Relaxed structures: Ta2ZnGe

In Ta2ZnGe, every Ge atom was replaced by Si, Sn or Pb. Each began in the structure of Ta2ZnGe, and the atoms and the lattice relaxed within its symmetry.

Ta2ZnSi (Pmmm), held on the lattice of Ta2ZnGe, relaxed in PBE (VASP):
{"group": "Pmmm", "cell": {"a": 2.858, "b": 4.042, "c": 5.703}, "sites": [["Si", "1c", 0, 0, 0.5], ["Ta", "2t", 0.5, 0.5, 0.2553], ["Zn", "1a", 0, 0, 0]]}
